Monoclinic Cd4P6ICl from first principles

This crystal was built from Cd2P3I (C2/c) by replacing 50% of the I by Cl in an ordered pattern.

Method
We optimised the atoms and lattice with plane-wave PBEsol in VASP, keeping the symmetry. We then ran the hybrid PBE0@PBE (GPAW) on the result. For comparison we relaxed it with the machine-learned potential PET-OMAD-S.

Computing times, on virtual CPUs of a shared server
Method | k-points | One run
PBEsol (VASP) | 4×4×3 | not given
GLLB-SC (GPAW) | 4×4×3 | 2.5 min on 2 CPUs
PBE0@PBE (GPAW) | 2×2×2 | 2 min on 2 CPUs
PET-OMAD-S | n/a | under 1 s on 1 CPU
One run is the wall time to compute the 12-atom cell from scratch, at fixed geometry with those k-points, plus any analysis of its bands, orbitals and charges, which differs between methods.

The PBE0@PBE k-mesh misses a band edge, which was reached by a step of 0.39 eV along the PBEsol bands. Spin-orbit coupling is left out of the properties listed below, though the crystal holds I. The formation energy's elemental references include the I2 molecule and orthorhombic P.

Properties
Property | PBEsol | PBE0@PBE | PET-OMAD-S
Band gap (eV) | 1.08 | 2.49 | n/a
Formation energy (eV/atom) | −0.320 | n/a | −0.316
Volume per atom (Å³) | 22.72 | n/a | 22.71
Mean static permittivity | 16.6 | n/a | n/a
Bulk modulus (GPa) | 50 | n/a | 47

In PBEsol the gap is indirect; the valence edge is mainly P p. RevPBE in the program GPAW disagrees on the volume per atom, giving 24.79 Å³.

Stability
At 0 K, PBEsol finds no imaginary vibration at the zone centre. Its PBEsol energy of mixing from Cd2P3I and Cd2P3Cl in the C2/c structure is +3 meV/atom.

Structure
The crystal is monoclinic, C2 (No. 5), with a = 8.102 Å, b = 9.141 Å, c = 7.482 Å, β = 100.3°. Its sites are P 2b (0, 0.198, 1/2), 4c (0.116, 0.046, 0.714), 4c (0.115, 0.955, 0.217), 2a (0, 0.805, 0); Cd 4c (0.253, 0.144, 0.039), 4c (0.260, 0.344, 0.464); Cl 2b (0, 0.639, 1/2); I 2a (0, 0.381, 0).